Relaxed structures from a DFT study of Ni on Ba's site in BaTiO3 (P4mm)

They can include metastable forms and reference structures, such as a clean host or a free molecule. Learned potentials proposed many of the starting structures, and made any amorphous part.

A periodic cell (Ba11NiO36Ti12, charge -2, net moment 2 μB), relaxed in DD-RSH-CAM:
60
Lattice="-3.972 -7.944 -4.1134 3.972 -7.944 4.1134 -7.944 3.972 4.1134" pbc="T T T"
Ti -5.937 -5.993 -2.188
O -1.98 -11.906 -1.977
O -3.952 -9.98 -1.96
O -1.923 -7.963 -1.97
O -3.857 -5.928 -1.955
O -1.964 -3.943 -1.993
Ba -3.967 -7.954 -0.044
Ba -7.982 -3.976 -0.031
Ba -3.968 -3.978 -0.022
O -2.042 -13.836 0.08
O -5.959 -5.973 0.125
O -5.957 -1.97 0.142
O -2.03 -2.038 0.133
O -5.958 -9.939 0.214
O -1.987 -9.903 0.169
O -9.906 -6.002 0.156
O -1.965 -5.968 0.159
Ti -6.008 -5.974 1.929
Ti -1.996 -5.958 1.946
Ti -10.013 -5.921 1.908
Ti -10.005 -2.054 1.909
Ti -5.985 -1.983 1.936
Ti -1.957 -1.92 1.893
Ti -1.986 -9.952 1.963
Ti -5.957 -9.936 2.003
Ti 1.961 -5.941 2.038
O -1.98 -11.803 2.143
O -3.981 -9.9 2.139
O 0.012 -9.91 2.134
O -5.952 -7.927 2.132
O -7.899 -5.967 2.114
O -3.962 -5.967 2.105
O 0.009 -5.954 2.135
O -5.957 -3.985 2.106
O -1.976 -4.005 2.135
O -7.889 -1.997 2.132
O -3.986 -2.011 2.115
O -5.98 -0.012 2.134
O -4.08 1.977 2.141
O -5.95 -11.903 2.173
O -7.928 -9.897 2.167
O -1.973 -7.906 2.156
O 1.973 -7.935 2.163
O -2.02 -0.12 2.17
Ba -3.974 -3.968 3.949
Ba -7.962 -7.968 4.084
Ba -3.972 -7.922 4.094
Ba 0.043 -7.928 4.09
Ba -7.93 -3.971 4.101
Ba -0.014 -3.97 4.094
Ba -7.955 0.006 4.083
Ba -3.996 -0.039 4.095
O -5.899 -9.885 4.253
O -5.951 -5.946 4.283
O -2.004 -5.95 4.294
O -5.947 -1.992 4.321
Ti -5.959 -5.988 6.094
Ti -1.956 -5.972 6.097
O -3.992 -5.964 6.276
Ni -3.985 -3.962 6.817

A periodic cell (Ba11NiO36Ti12, net moment 2 μB), relaxed in DD-RSH-CAM:
60
Lattice="-3.972 -7.944 -4.1134 3.972 -7.944 4.1134 -7.944 3.972 4.1134" pbc="T T T"
Ti -5.897 -6.027 -2.201
O -1.96 -11.947 -1.991
O -3.952 -9.957 -1.972
O -5.97 -7.931 -1.964
O -1.954 -7.942 -1.971
O -7.956 -5.955 -1.982
O -3.958 -5.926 -1.973
O -1.963 -3.93 -2
Ba -3.979 -7.947 -0.039
Ba -7.966 -3.988 -0.037
Ba -3.985 -3.979 -0.027
O -2.007 -2.005 0.142
O -2.011 -13.877 0.17
O -5.948 -9.94 0.209
O -1.994 -9.928 0.175
O -9.908 -5.992 0.162
O -5.959 -5.976 0.175
O -1.985 -5.966 0.151
O -5.961 -1.974 0.159
Ti -2.03 -5.975 1.93
Ti -10.019 -5.898 1.907
Ti -9.983 -2.048 1.911
Ti -5.999 -1.99 1.941
Ti -1.974 -1.953 1.886
Ti -1.996 -9.96 1.952
Ti -5.917 -9.903 1.985
Ti -6.03 -5.956 1.951
O -1.977 -11.883 2.133
O -3.975 -9.935 2.139
O 0.019 -9.917 2.115
O -5.978 -7.964 2.142
O -1.98 -7.927 2.131
O -7.911 -5.957 2.127
O -3.942 -5.968 2.121
O 0.032 -5.971 2.115
O -5.948 -3.965 2.111
O -1.97 -3.965 2.113
O -7.916 -1.99 2.119
O -3.951 -1.969 2.112
O -5.984 0.026 2.129
O -5.996 -11.914 2.234
O 2.036 -7.938 2.218
Ba -3.965 -3.963 3.928
Ba -7.971 -7.983 4.064
Ba -3.971 -7.923 4.093
Ba 0.023 -7.949 4.073
Ba -7.954 -3.975 4.084
Ba -0.005 -3.977 4.075
Ba -7.973 0.029 4.061
Ba -3.983 -0.022 4.086
O -5.929 -9.9 4.279
O -5.957 -5.941 4.276
O -1.974 -5.938 4.299
O -5.953 -2 4.28
Ti -6.01 -5.996 6.07
Ti -1.916 -5.986 6.085
Ti -6.028 -1.944 6.072
O -3.967 -5.826 6.286
O -3.956 -2.123 6.297
Ni -3.979 -3.978 6.963

A periodic cell (Ba11NiO36Ti12, charge -2, net moment 2 μB), relaxed in HSE06:
60
Lattice="-3.972 -7.944 -4.1134 3.972 -7.944 4.1134 -7.944 3.972 4.1134" pbc="T T T"
Ti -5.884 -5.994 -2.191
O -1.916 -11.97 -1.973
O -3.87 -9.963 -1.953
O -1.917 -7.938 -1.962
O -7.99 -5.953 -1.985
O -3.914 -5.928 -1.958
O -5.977 -7.858 -1.915
Ba -3.95 -11.907 -0.014
Ba -0.011 -11.938 -0.008
Ba -3.959 -7.943 -0.05
Ba -7.962 -3.992 -0.027
Ba -3.967 -3.98 -0.021
Ba -0.015 -3.924 -0.01
O -2.007 -13.87 0.138
O -1.967 -9.93 0.116
O -1.974 -5.961 0.137
O -5.978 -1.976 0.114
O -2.012 -2.035 0.087
O -5.967 -9.944 0.153
O -9.863 -6.007 0.171
O -5.956 -5.969 0.185
Ti -2.01 -5.969 1.948
Ti -9.953 -2.042 1.923
Ti -5.972 -1.992 1.94
Ti -1.957 -1.951 1.932
Ti 1.934 -9.972 2.013
Ti -5.901 -9.908 1.976
Ti -1.982 -9.939 1.992
Ti -6.005 -5.961 1.974
Ti -9.998 -5.906 1.959
O -4.061 -9.942 2.126
O 0.089 -9.925 2.126
O -5.999 -7.976 2.139
O -3.976 -5.971 2.125
O 0.049 -5.965 2.133
O -5.963 -3.966 2.11
O -1.974 -4.049 2.141
O -7.933 -1.986 2.137
O -4.084 -1.955 2.117
O -9.861 0.028 2.123
O -6.022 0.032 2.126
O -1.973 -12.005 2.161
O -5.997 -11.914 2.24
O -1.968 -7.865 2.159
O 2.041 -7.934 2.225
O -7.878 -5.958 2.159
Ba -3.967 -3.963 3.936
Ba 0.07 -7.95 4.107
Ba -3.967 -7.916 4.099
Ba -7.94 -3.978 4.11
Ba -3.974 -0.004 4.091
O -5.913 -9.89 4.266
O -5.92 -5.939 4.277
O -1.982 -5.934 4.297
O -5.952 -1.996 4.279
Ti -1.919 -5.989 6.1
Ti -6.015 -1.949 6.095
O -3.944 -5.807 6.315
O -3.97 -2.133 6.305
Ni -3.976 -3.97 6.94
